Relaxed structures: Au4InSn2

Films of Au4InSn2 with (010) faces were cut to different thicknesses. Each has the bulk's composition, and bare surfaces. Indices refer to the conventional cell of the ordered crystal (Pbam). The in-plane lattice was held at the bulk's, and all atoms relaxed.

Au4InSn2 (Pbam), relaxed in PBEsol:
{"group": "Pbam", "cell": {"a": 7.176, "b": 10.331, "c": 4.166}, "sites": [["Au", "4g", 0.1296, 0.2628, 0], ["Au", "4h", 0.2416, 0.9295, 0.5], ["In", "2a", 0, 0, 0], ["Sn", "4h", 0.121, 0.6711, 0.5]]}

The (010) surface of Au4InSn2 (Pbam), 5.2 Å film, relaxed in r2SCAN:
7
Lattice="4.1617 0 0 0 7.3532 0 0 0 17.9619" pbc="T T F"
Sn 2.081 3.056 6.918
Au 0 4.572 7.451
Au 2.081 5.705 8.747
In 0 0 8.981
Au 2.081 1.648 9.215
Au 0 2.781 10.511
Sn 2.081 4.297 11.044

The (010) surface of Au4InSn2 (Pbam), 5.2 Å film, relaxed in PBEsol:
7
Lattice="4.162 0 0 0 7.1717 0 0 0 17.9619" pbc="T T F"
Sn 2.081 2.798 7.03
Au 0 4.304 7.499
Au 2.081 5.614 8.522
In 0 0 8.981
Au 2.081 1.558 9.44
Au 0 2.867 10.463
Sn 2.081 4.374 10.932

The (010) surface of Au4InSn2 (Pbam), 10.4 Å film, relaxed in r2SCAN:
14
Lattice="4.1617 0 0 0 7.3532 0 0 0 23.1554" pbc="T T F"
Sn 2.081 3.25 6.95
Au 0 4.861 7.039
Au 2.081 6.05 8.334
Au 2.081 1.755 9.158
In 0 7.319 9.491
Sn 2.081 4.15 10.534
Au 0 2.029 11.419
Au 0 5.705 11.737
Sn 2.081 0.474 12.622
In 0 3.642 13.665
Au 2.081 5.431 13.998
Au 2.081 2.373 14.821
Au 0 1.184 16.117
Sn 2.081 6.926 16.205

The (010) surface of Au4InSn2 (Pbam), 10.4 Å film, relaxed in PBEsol:
14
Lattice="4.162 0 0 0 7.1717 0 0 0 23.1554" pbc="T T F"
Sn 2.081 3.147 7.04
Au 0 4.745 6.985
Au 2.081 5.885 8.285
Au 2.081 1.676 9.254
In 0 7.072 9.487
Sn 2.081 4.12 10.573
Au 0 2.042 11.334
Au 0 5.628 11.822
Sn 2.081 0.534 12.582
In 0 3.486 13.668
Au 2.081 5.262 13.902
Au 2.081 2.299 14.87
Sn 2.081 6.733 16.115
Au 0 1.159 16.17

The (010) surface of Au4InSn2 (Pbam), 15.6 Å film, relaxed in r2SCAN:
21
Lattice="4.1617 0 0 0 7.3532 0 0 0 28.3489" pbc="T T F"
Au 0 5.286 7.118
Sn 2.081 3.668 7.164
Au 2.081 6.527 8.351
In 0 0.602 9.312
Au 2.081 2.37 9.534
Sn 2.081 4.911 10.661
Au 0 3.036 11.475
Au 0 6.562 11.799
Sn 2.081 1.107 12.27
Au 2.081 5.494 13.478
In 0 3.677 14.174
Au 2.081 1.859 14.871
Sn 2.081 6.247 16.079
Au 0 0.792 16.55
Au 0 4.317 16.873
Sn 2.081 2.442 17.688
Au 2.081 4.984 18.815
In 0 6.751 19.037
Au 2.081 0.826 19.998
Au 0 2.068 21.231
Sn 2.081 3.685 21.185

The (010) surface of Au4InSn2 (Pbam), 15.6 Å film, relaxed in PBEsol:
21
Lattice="4.162 0 0 0 7.1717 0 0 0 28.3489" pbc="T T F"
Sn 2.081 3.762 7.157
Au 0 5.364 7.192
Au 2.081 6.67 8.305
Au 2.081 2.302 9.41
In 0 0.57 9.613
Sn 2.081 4.8 10.503
Au 0 2.94 11.44
Au 0 6.151 11.852
Sn 2.081 0.997 12.313
Au 2.081 5.289 13.478
In 0 3.586 14.174
Au 2.081 1.882 14.871
Sn 2.081 6.175 16.036
Au 0 1.02 16.497
Au 0 4.232 16.909
Sn 2.081 2.372 17.846
In 0 6.601 18.736
Au 2.081 4.87 18.939
Au 2.081 0.501 20.044
Au 0 1.807 21.157
Sn 2.081 3.41 21.192
